Relaxed structures: Zr2WTiSe8

In a sheet of Zr2WTiSe8, every W atom was replaced by V, Mo or Ta. Each began in the structure of Zr2WTiSe8, and the atoms and the in-plane lattice relaxed within its symmetry.

A sheet of Zr2WTiSe8, relaxed in PBEsol (GPAW):
12
Lattice="7.0624 0 0 -3.5312 6.1248 0 0 0 16.3148" pbc="T T F"
Se 0 1.967 6.51
Se 3.531 1.964 6.522
Se -1.771 5.18 6.565
Se 1.771 5.18 6.565
W 0 0 8.157
Ti 3.531 0 8.157
Zr -1.766 3.062 8.157
Zr 1.766 3.062 8.157
Se 1.76 0.945 9.75
Se 5.302 0.945 9.75
Se 0 4.161 9.792
Se 3.531 4.158 9.805

A sheet of Zr2VTiSe8, spin-polarized, relaxed in PBEsol (GPAW):
12
Lattice="7.1257 0 0 -3.5628 6.1735 0 0 0 16.2704" pbc="T T F"
Se 0 1.956 6.535
Se 3.563 1.98 6.518
Se -1.805 5.234 6.589
Se 1.805 5.234 6.589
V 0 0 8.135
Ti 3.563 0 8.135
Zr -1.781 3.087 8.135
Zr 1.781 3.087 8.135
Se 1.758 0.939 9.681
Se 5.367 0.939 9.681
Se 3.563 4.217 9.735
Se 0 4.194 9.752

A sheet of Zr2MoTiSe8, spin-polarized, relaxed in PBEsol (GPAW):
12
Lattice="7.0675 0 0 -3.5338 6.1207 0 0 0 16.2924" pbc="T T F"
Se 0 1.974 6.498
Se 3.534 1.963 6.512
Se -1.764 5.175 6.554
Se 1.764 5.175 6.554
Mo 0 0 8.146
Ti 3.534 0 8.146
Zr -1.767 3.06 8.146
Zr 1.767 3.06 8.146
Se 1.77 0.946 9.739
Se 5.297 0.946 9.739
Se 3.534 4.147 9.795
Se 0 4.158 9.781

A sheet of Zr2TaTiSe8, relaxed in PBEsol (GPAW):
12
Lattice="7.1574 0 0 -3.5787 6.2166 0 0 0 16.3018" pbc="T T F"
Se 0 2.013 6.517
Se 3.579 1.993 6.545
Se -1.777 5.244 6.567
Se 1.777 5.244 6.567
Ta 0 0 8.151
Ti 3.579 0 8.151
Zr -1.789 3.108 8.151
Zr 1.789 3.108 8.151
Se 1.801 0.973 9.735
Se 5.356 0.973 9.735
Se 0 4.223 9.757
Se 3.579 4.204 9.785
